Tetragonal YZr2Ni from first principles

The starting structure is a calculated one from the Alexandria database (agm003183747).

Method
The geometry is from r2SCAN (our DFT code, 500 eV cutoff) under symmetry constraints. Values from the hybrid HSE06 (our DFT code) follow a separate relaxation.

Computing times, on virtual CPUs of a shared AMD EPYC server
Method | k-points | One run
r2SCAN (our DFT code) | 11×11×5 | 43 s on 1 CPU
SCAN (VASP) | 11×11×5 | not given
MS-PBEl (VASP) | 11×11×5 | not given
HSE06 (our DFT code) | 9×9×4 | 64 s on 2 CPUs
HISS+SOC (our DFT code) | 9×9×4 | 2.6 min on 8 CPUs
PBEsol+DMFT (w2dynamics) | 16×16×6 | not given
One run is the wall time to compute the 4-atom cell from scratch, at fixed geometry with those k-points, plus any analysis of its bands, orbitals and charges, which differs between methods. DMFT's k-points and times are for primitive cells, which can have fewer atoms, and one run covers its bands and all the iterations of its loop.

The properties listed below are for a state with no moment on Ni. The plasma energy is the unscreened one, from the bands' slopes on the Fermi surface, which was sampled on a fine grid of its own, and not on the k-mesh. It is not the plasmon's energy, which is shifted by transitions between bands. Among metals that have been measured, Drude fits to optical data mostly come within 10% of such values for simple and noble metals. They are up to about 40% lower for transition metals and their compounds, and lower still for strongly correlated ones. The mean over directions is a root mean square. The resistivity is only the part that phonons cause in a perfect, ordered crystal, by the Boltzmann equation with harmonic phonons and no thermal expansion. In tests, half of 74 compounds measured 1.1 to 2 times r2SCAN's value, or 1.2 to 2.1 times PBEsol's, in part from their defects. A quarter measured more, carbides often several times as much, and a few about a third less than was computed. With a mean free path under about 3 nm a real metal's resistivity begins to saturate. That is left out, and may be why PBEsol puts titanium's and vanadium's about 25% high. Vanadium's is 60% high in r2SCAN, which makes its coupling too strong. The mean over directions is the inverse of the mean conductivity, and is near a polycrystal's value. HSE06 tends to make a metal's bands too wide and its moments too large, so a GGA is often nearer to measurement.

Structure
Tetragonal, P4mm (No. 99), with a = 3.248 Å, c = 8.262 Å
Ni 1b (1/2, 1/2, 0.240)
Y 1a (0, 0, 0.005)
Zr 1a (0, 0, 0.410), 1b (1/2, 1/2, 0.666)

Properties
Property | Method and value
Formation energy (eV/atom) | r2SCAN gives −0.152, HSE06 gives −0.156
Volume per atom (Å³) | r2SCAN gives 21.79, HSE06 gives 21.89
Resistivity from phonons at 300 K (mean over directions), in μΩ cm | r2SCAN gives 46.0
Drude plasma energy (mean over directions), in eV | r2SCAN gives 3.50

It has no band gap in r2SCAN, and the states at the Fermi level are mainly Zr d and Y d. It has none in HSE06 or HISS+SOC either. Local-orbital LDA in the program SIESTA disagrees on the volume per atom, giving 19.97 Å³. LDA in the program VASP disagrees on the volume per atom, giving 20.13 Å³. Dynamical mean-field theory (PBEsol+DMFT in w2dynamics; U = 8.5 eV and J = 0.93 eV on Ni d) describes the paramagnet at 600 K. Such results depend on U and J. The paramagnet is a Fermi liquid. It has a mass enhancement of 1.1 and no large unscreened d moment.

Stability
At 0 K, r2SCAN finds no imaginary vibration in a supercell of 128 atoms.